Tetragonal WPt5 from first principles

WPt5 was built from CrNi5 (P4/mmm) by replacing Ni by Pt, then replacing Cr by W.

Method
r2SCAN: meta-GGA DFT (VASP), gave the structure
PBEsol: plane-wave DFT (VASP), relaxed for itself
r2SCAN+SOC: meta-GGA DFT (VASP), at the r2SCAN geometry
MACE-MPA-0: machine-learned potential, relaxed for itself

Computing times, on virtual CPUs of a shared Intel Xeon server
Method | k-points | One run
r2SCAN (VASP) | 14×14×3 | 91 s on 4 CPUs
PBEsol (VASP) | 14×14×3 | 1.9 min on 1 CPU
r2SCAN+SOC (VASP) | 14×14×3 | 2.9 min on 6 CPUs
TM (VASP) | 14×14×3 | 99 s on 2 CPUs
MACE-MPA-0 | n/a | under 1 s on 1 CPU
One run is the wall time to compute the 6-atom cell from scratch, at fixed geometry with those k-points, plus any analysis of its bands, orbitals and charges, which differs between methods.

The density of states is a broadened average over interpolated bands, and can be 20% or more from the value at the Fermi level itself. A review of the runs doubts the density of states from r2SCAN (VASP) and TM (VASP), as the average over energy may be far from the value at the Fermi level itself, and can even change the other way.

Structure
data_WPt5
_symmetry_space_group_name_H-M 'P4/mmm'
_symmetry_Int_Tables_number 123
_cell_length_a 2.765
_cell_length_b 2.765
_cell_length_c 12.064
_cell_angle_alpha 90
_cell_angle_beta 90
_cell_angle_gamma 90
loop_
_atom_site_label
_atom_site_fract_x
_atom_site_fract_y
_atom_site_fract_z
W1 0 0 0
Pt1 0.5 0.5 0.5
Pt2 0 0 0.3335
Pt3 0.5 0.5 0.1591

Properties
Formation energy (eV/atom): r2SCAN gives −0.146, PBEsol gives −0.157, MACE-MPA-0 gives −0.156
Volume per atom (Å³): r2SCAN gives 15.37, PBEsol gives 15.06, MACE-MPA-0 gives 15.71
Bulk modulus (GPa): r2SCAN gives 276, PBEsol gives 293, MACE-MPA-0 gives 261
Density of states at E_F (states/eV per atom): r2SCAN gives 1.15, PBEsol gives 1.20, r2SCAN+SOC gives 1.04
Shear modulus (GPa): r2SCAN gives 83, PBEsol gives 95, MACE-MPA-0 gives 72
Debye temperature from elasticity (K): r2SCAN gives 269, PBEsol gives 287, MACE-MPA-0 gives 251

It has no band gap in r2SCAN, and the states at the Fermi level are mainly Pt d.

Stability
At 0 K, PBEsol finds no imaginary vibration at the zone centre.